Relaxed structures: BaZrAs2O8

In BaZrAs2O8, a fraction x of the As atoms was replaced by P. Every composition used one cell of 12 atoms with 2 of these sites, and the atoms and the lattice relaxed.

BaZrAs2O8 (C2/m), relaxed in vdW-DF3-opt1 (Quantum ESPRESSO):
{"group": "C2/m", "cell": {"a": 8.495, "b": 5.636, "c": 7.947, "beta": 94.26}, "sites": [["As", "4i", 0.125, 0.5, 0.2812], ["Ba", "2a", 0, 0, 0], ["O", "4i", 0.1904, 0.5, 0.085], ["O", "4i", 0.2396, 0, 0.5471], ["O", "8j", 0.009, 0.2492, 0.3033], ["Zr", "2c", 0, 0, 0.5]]}

BaZrAsPO8 (Cm), relaxed in PBEsol (our DFT code):
{"group": "Cm", "cell": {"a": 8.59, "b": 5.46, "c": 7.886, "beta": 92.97}, "sites": [["As", "2a", 0.1364, 0.5, 0.2783], ["Ba", "2a", 0.0052, 0, 0.9935], ["O", "2a", 0.2019, 0.5, 0.0833], ["O", "2a", 0.2269, 0, 0.5895], ["O", "2a", 0.2678, 0.5, 0.4447], ["O", "2a", 0.3175, 0, 0.9045], ["O", "4b", 0.0227, 0.2466, 0.3019], ["O", "4b", 0.4662, 0.2321, 0.6885], ["P", "2a", 0.3659, 0, 0.7222], ["Zr", "2a", 0.0007, 0, 0.5032]]}

BaZrAsPO8 (Cm), relaxed in vdW-DF3-opt1 (Quantum ESPRESSO):
{"group": "Cm", "cell": {"a": 8.464, "b": 5.493, "c": 7.91, "beta": 93.87}, "sites": [["As", "2a", 0.1301, 0.5, 0.28], ["Ba", "2a", 0.0068, 0, 0.9935], ["O", "2a", 0.1971, 0.5, 0.083], ["O", "2a", 0.235, 0, 0.5809], ["O", "2a", 0.2611, 0.5, 0.4552], ["O", "2a", 0.3203, 0, 0.9006], ["O", "4b", 0.0122, 0.2449, 0.3008], ["O", "4b", 0.4755, 0.2319, 0.6905], ["P", "2a", 0.3729, 0, 0.7203], ["Zr", "2a", 0.0013, 0, 0.5039]]}
